Relaxed structures: La2NiGeO6

In La2NiGeO6, one Ge atom in 4 was replaced by Al, Si or In. All runs used one cell of 40 atoms, in which the atoms and the lattice relaxed.

La2NiGeO6 (C2/m), spin-polarized, not the ground state, relaxed in r2SCAN:
{"group": "C2/m", "cell": {"a": 9.496, "b": 5.462, "c": 5.546, "beta": 125.43}, "sites": [["Ge", "2d", 0, 0.5, 0.5], ["La", "4i", 0.25, 0, 0.7446], ["Ni", "2a", 0, 0, 0], ["O", "4i", 0.2393, 0.5, 0.8127], ["O", "8j", 0.0401, 0.2579, 0.3021]]}

La2NiGeO6 (C2/m), spin-polarized, not the ground state, relaxed in PBEsol:
{"group": "C2/m", "cell": {"a": 9.452, "b": 5.424, "c": 5.535, "beta": 125.52}, "sites": [["Ge", "2d", 0, 0.5, 0.5], ["La", "4i", 0.2497, 0.5, 0.2558], ["Ni", "2a", 0, 0, 0], ["O", "4i", 0.2407, 0.5, 0.8178], ["O", "8j", 0.0429, 0.2561, 0.3037]]}

Al substituting for Ge in La2NiGeO6 (C2/m), 1 in 4, spin-polarized, not the ground state, relaxed in r2SCAN:
{"group": "C2/m", "cell": {"a": 11.017, "b": 10.863, "c": 9.49, "beta": 125.44}, "sites": [["Al", "2c", 0, 0, 0.5], ["Ge", "2d", 0, 0.5, 0.5], ["Ge", "4g", 0, 0.2501, 0], ["La", "4i", 0.1223, 0, 0.2535], ["La", "4i", 0.1285, 0.5, 0.2515], ["La", "8j", 0.1206, 0.2476, 0.7485], ["Ni", "4f", 0.25, 0.25, 0.5], ["Ni", "4i", 0.2497, 0.5, 0.9996], ["O", "4i", 0.1501, 0, 0.7408], ["O", "4i", 0.1548, 0.5, 0.7387], ["O", "8j", 0.1, 0.3716, 0.9612], ["O", "8j", 0.1003, 0.1288, 0.9614], ["O", "8j", 0.1015, 0.3784, 0.4618], ["O", "8j", 0.1071, 0.123, 0.4672], ["O", "8j", 0.1556, 0.2503, 0.2398]]}

Al substituting for Ge in La2NiGeO6 (C2/m), 1 in 4, spin-polarized, not the ground state, relaxed in PBEsol:
{"group": "C2/m", "cell": {"a": 10.999, "b": 10.803, "c": 9.431, "beta": 125.57}, "sites": [["Al", "2c", 0, 0, 0.5], ["Ge", "2d", 0, 0.5, 0.5], ["Ge", "4g", 0, 0.25, 0], ["La", "4i", 0.1224, 0, 0.2551], ["La", "4i", 0.1286, 0.5, 0.252], ["La", "8j", 0.1199, 0.2473, 0.7477], ["Ni", "4f", 0.25, 0.25, 0.5], ["Ni", "4i", 0.2495, 0.5, 0.9993], ["O", "4i", 0.1533, 0, 0.7436], ["O", "4i", 0.1582, 0.5, 0.7414], ["O", "8j", 0.0991, 0.3725, 0.958], ["O", "8j", 0.0994, 0.1279, 0.9583], ["O", "8j", 0.1009, 0.3779, 0.4596], ["O", "8j", 0.1056, 0.1231, 0.4656], ["O", "8j", 0.158, 0.2504, 0.2412]]}

Si substituting for Ge in La2NiGeO6 (C2/m), 1 in 4, spin-polarized, not the ground state, relaxed in r2SCAN:
{"group": "C2/m", "cell": {"a": 11.041, "b": 10.88, "c": 9.453, "beta": 125.44}, "sites": [["Ge", "2d", 0, 0.5, 0.5], ["Ge", "4g", 0, 0.2498, 0], ["La", "4i", 0.122, 0, 0.253], ["La", "4i", 0.1256, 0.5, 0.2502], ["La", "8j", 0.1218, 0.2486, 0.7483], ["Ni", "4f", 0.25, 0.25, 0.5], ["Ni", "4i", 0.2489, 0, 0.9989], ["O", "4i", 0.1467, 0, 0.7301], ["O", "4i", 0.1565, 0.5, 0.7393], ["O", "8j", 0.0978, 0.1167, 0.4666], ["O", "8j", 0.0993, 0.129, 0.9599], ["O", "8j", 0.0998, 0.3786, 0.4601], ["O", "8j", 0.1007, 0.3715, 0.9631], ["O", "8j", 0.1554, 0.2492, 0.2407], ["Si", "2c", 0, 0, 0.5]]}

Si substituting for Ge in La2NiGeO6 (C2/m), 1 in 4, spin-polarized, not the ground state, relaxed in PBEsol:
{"group": "C2/m", "cell": {"a": 11.016, "b": 10.805, "c": 9.406, "beta": 125.52}, "sites": [["Ge", "2d", 0, 0.5, 0.5], ["Ge", "4g", 0, 0.2497, 0], ["La", "4i", 0.1219, 0, 0.2538], ["La", "4i", 0.1255, 0.5, 0.2502], ["La", "8j", 0.1214, 0.2487, 0.7485], ["Ni", "4f", 0.25, 0.25, 0.5], ["Ni", "4i", 0.2488, 0, 0.9987], ["O", "4i", 0.1486, 0, 0.7308], ["O", "4i", 0.1594, 0.5, 0.7408], ["O", "8j", 0.097, 0.1175, 0.4644], ["O", "8j", 0.0983, 0.1281, 0.9566], ["O", "8j", 0.099, 0.3778, 0.4572], ["O", "8j", 0.0997, 0.3724, 0.9601], ["O", "8j", 0.1581, 0.2491, 0.242], ["Si", "2c", 0, 0, 0.5]]}

In substituting for Ge in La2NiGeO6 (C2/m), 1 in 4, spin-polarized, not the ground state, relaxed in r2SCAN:
{"group": "C2/m", "cell": {"a": 11.163, "b": 10.972, "c": 9.605, "beta": 125.43}, "sites": [["Ge", "2c", 0, 0, 0.5], ["Ge", "4g", 0, 0.251, 0], ["In", "2d", 0, 0.5, 0.5], ["La", "4i", 0.1228, 0, 0.2459], ["La", "4i", 0.1286, 0.5, 0.2507], ["La", "8j", 0.132, 0.2491, 0.7534], ["Ni", "4f", 0.25, 0.25, 0.5], ["Ni", "4i", 0.2492, 0, 0.9952], ["O", "4i", 0.0835, 0, 0.7381], ["O", "4i", 0.089, 0.5, 0.7605], ["O", "8j", 0.0776, 0.2536, 0.2374], ["O", "8j", 0.1375, 0.1295, 0.0386], ["O", "8j", 0.1387, 0.1211, 0.5394], ["O", "8j", 0.1419, 0.3706, 0.0468], ["O", "8j", 0.1587, 0.37, 0.5514]]}

In substituting for Ge in La2NiGeO6 (C2/m), 1 in 4, spin-polarized, not the ground state, relaxed in PBEsol:
{"group": "C2/m", "cell": {"a": 11.133, "b": 10.895, "c": 9.55, "beta": 125.44}, "sites": [["Ge", "2c", 0, 0, 0.5], ["Ge", "4g", 0, 0.2512, 0], ["In", "2d", 0, 0.5, 0.5], ["La", "4i", 0.1232, 0, 0.2459], ["La", "4i", 0.1295, 0.5, 0.2521], ["La", "8j", 0.133, 0.2495, 0.7539], ["Ni", "4f", 0.25, 0.25, 0.5], ["Ni", "4i", 0.2489, 0, 0.9944], ["O", "4i", 0.0826, 0, 0.7395], ["O", "4i", 0.0887, 0.5, 0.7621], ["O", "8j", 0.0765, 0.2541, 0.2387], ["O", "8j", 0.1392, 0.1286, 0.0406], ["O", "8j", 0.1407, 0.1221, 0.5418], ["O", "8j", 0.1439, 0.3716, 0.0495], ["O", "8j", 0.161, 0.37, 0.5544]]}
